Relaxed structures: BaSbH

In BaSbH, one Sb atom in 12 (7-fold site) was replaced by Si or Ge. All runs used one cell of 36 atoms, in which the atoms and the lattice relaxed.

BaSbH (P1), relaxed in r2SCAN (our DFT code):
36
Lattice="0.0091 9.6017 -0.0049 -8.1596 4.8343 -6.746 -8.1714 4.7771 6.733" pbc="T T T"
H -8.186 8.059 -6.452
H -8.173 8.775 -6.164
Sb -8.169 11.263 -4.815
Ba -5.454 3.259 -3.395
Ba -8.172 8.062 -3.399
Ba -10.891 12.864 -3.403
Sb -2.732 1.643 -1.857
Sb -10.898 6.449 -1.864
Sb -5.451 6.446 -1.861
Sb -8.17 11.248 -1.865
Sb -13.617 11.252 -1.868
Ba -2.731 4.792 -0.004
Ba -10.896 9.598 -0.011
Ba -5.45 9.595 -0.008
Ba -0.003 9.591 -0.005
Ba -13.615 14.4 -0.015
Ba -8.168 14.397 -0.012
H -5.473 3.228 0.291
H -13.639 8.034 0.285
H -8.192 8.031 0.288
H -2.745 8.028 0.29
H -10.911 12.833 0.284
H -5.46 3.944 0.579
H -8.179 8.747 0.576
H -2.732 8.744 0.578
H -13.625 8.75 0.573
H -10.897 13.549 0.572
Sb -2.737 1.629 1.933
Sb -10.902 6.435 1.926
Sb -5.456 6.431 1.929
Sb -13.621 11.237 1.922
Sb -8.174 11.234 1.925
Ba -5.46 3.231 3.344
Ba -8.178 8.033 3.34
Ba -10.897 12.836 3.336
Sb -8.176 11.22 4.875

BaSbH (P1), relaxed in HSE06 (VASP):
36
Lattice="0.0497 9.6092 0.0012 -8.0982 4.7992 -6.6713 -8.1115 4.7507 6.6662" pbc="T T T"
H -8.108 8.018 -6.38
H -8.096 8.74 -6.109
Sb -8.078 11.237 -4.762
Ba -5.419 3.244 -3.351
Ba -8.104 8.039 -3.351
Ba -10.789 12.834 -3.352
Sb -2.711 1.633 -1.824
Sb -10.816 6.408 -1.827
Sb -5.396 6.428 -1.825
Sb -13.501 11.203 -1.827
Sb -8.081 11.223 -1.825
Ba -2.696 4.785 0.004
Ba -10.8 9.56 0.001
Ba -5.381 9.579 0.003
Ba 0.039 9.599 0.005
Ba -13.486 14.354 0.001
Ba -8.066 14.374 0.003
H -5.43 3.199 0.289
H -13.535 7.974 0.287
H -8.115 7.993 0.289
H -2.695 8.013 0.291
H -10.8 12.788 0.289
H -5.418 3.921 0.56
H -13.523 8.696 0.558
H -8.103 8.716 0.56
H -2.683 8.736 0.562
H -10.788 13.511 0.559
Sb -2.714 1.623 1.908
Sb -10.819 6.398 1.906
Sb -5.4 6.418 1.908
Sb -13.504 11.193 1.905
Sb -8.085 11.213 1.907
Ba -5.425 3.22 3.318
Ba -8.11 8.015 3.317
Ba -10.795 12.809 3.317
Sb -8.087 11.199 4.844

Si substituting for Sb (7-fold site) in BaSbH (P1), 1 in 12, spin-polarized, relaxed in PBEsol (our DFT code):
36
Lattice="0.0035 9.4196 0.0127 -8.0255 4.7351 -6.5105 -8.0234 4.7034 6.4986" pbc="T T T"
H -7.743 7.835 -6.068
H -7.966 8.592 -5.899
Sb -8.035 11.048 -4.69
Ba -5.346 3.2 -3.256
Ba -8.03 7.92 -3.267
Ba -10.716 12.631 -3.305
Si -5.37 6.322 -1.911
Sb -2.668 1.601 -1.777
Sb -10.724 6.32 -1.791
Sb -13.391 11.035 -1.784
Sb -8.049 11.048 -1.768
Ba -2.759 4.749 -0.076
Ba -7.948 4.78 -0.093
Ba -5.37 9.321 -0.079
Ba -10.738 9.418 -0.017
Ba -13.393 14.126 0.011
H -5.341 3.185 0.251
H -7.976 7.914 0.295
H -2.674 7.901 0.333
H -13.357 7.906 0.401
H -5.351 3.94 0.54
H -11.213 12.422 0.525
H -8.02 8.675 0.578
H -2.684 8.667 0.598
H -10.818 13.121 0.55
H -13.376 8.673 0.665
Sb -2.684 1.629 1.783
Sb -10.697 6.299 1.796
Sb -5.354 6.321 1.803
Sb -8.045 11.059 1.78
Sb -13.402 11.018 1.918
Ba -5.365 3.172 3.183
Ba -8.029 7.899 3.19
Ba -10.727 12.597 3.241
Sb -8.031 11.01 4.717
Ba -8.013 14.111 6.502

Ge substituting for Sb (7-fold site) in BaSbH (P1), 1 in 12, spin-polarized, relaxed in PBEsol (our DFT code):
36
Lattice="0.0029 9.4171 0.015 -8.0333 4.7326 -6.5182 -8.0285 4.7043 6.5053" pbc="T T T"
H -7.614 7.774 -6.026
H -7.953 8.501 -5.956
Sb -8.045 11.049 -4.697
Ba -5.354 3.208 -3.271
Ba -8.034 7.925 -3.279
Ba -10.73 12.634 -3.309
Ge -5.38 6.333 -1.876
Sb -2.682 1.61 -1.779
Sb -10.729 6.325 -1.793
Sb -13.408 11.04 -1.784
Sb -8.056 11.055 -1.78
Ba -7.97 4.78 -0.082
Ba -2.763 4.753 -0.065
Ba -5.382 9.345 -0.065
Ba -10.741 9.428 -0.021
Ba -13.401 14.139 0.008
H -5.346 3.196 0.262
H -7.995 7.924 0.3
H -2.705 7.911 0.334
H -13.309 7.9 0.392
H -10.824 13.029 0.502
H -5.361 3.95 0.552
H -13.368 8.67 0.644
H -8.034 8.683 0.586
H -2.698 8.677 0.602
H -11.297 12.38 0.562
Sb -2.686 1.64 1.787
Sb -10.709 6.306 1.797
Sb -5.366 6.329 1.81
Sb -8.054 11.066 1.794
Sb -13.413 11.021 1.887
Ba -5.371 3.181 3.193
Ba -8.043 7.903 3.198
Ba -10.743 12.605 3.239
Sb -8.046 11.014 4.722
Ba -8.031 14.116 6.505

Ge substituting for Sb (7-fold site) in BaSbH (P1), 1 in 12, spin-polarized, relaxed in r2SCAN (our DFT code):
36
Lattice="0.0153 9.6028 -0.0019 -8.1204 4.8275 -6.7259 -8.1308 4.7745 6.7139" pbc="T T T"
H -8.043 8.058 -6.449
H -8.098 8.763 -6.143
Sb -8.132 11.25 -4.796
Ba -5.414 3.252 -3.377
Ba -10.827 12.872 -3.38
Ba -8.094 8.087 -3.35
Ge -5.406 6.427 -1.959
Sb -13.549 11.252 -1.869
Sb -2.695 1.661 -1.849
Sb -10.813 6.444 -1.837
Sb -8.122 11.258 -1.844
Ba -8.04 4.813 -0.026
Ba -2.76 4.8 -0.021
Ba -16.237 9.602 -0.004
Ba -10.854 9.603 0.001
Ba -5.401 9.571 -0.025
Ba -13.551 14.404 0.003
H -5.414 3.229 0.277
H -13.547 8.044 0.271
H -8.129 8.055 0.282
H -2.691 8.056 0.275
H -11.314 12.67 0.448
H -10.931 13.335 0.462
H -5.409 3.94 0.582
H -13.548 8.75 0.589
H -8.122 8.778 0.557
H -2.696 8.771 0.568
Sb -2.692 1.648 1.935
Sb -10.816 6.422 1.91
Sb -5.409 6.439 1.912
Sb -8.146 11.265 1.908
Sb -13.555 11.194 2
Ba -5.424 3.231 3.343
Ba -8.125 8.056 3.322
Ba -10.871 12.875 3.346
Sb -8.153 11.237 4.859
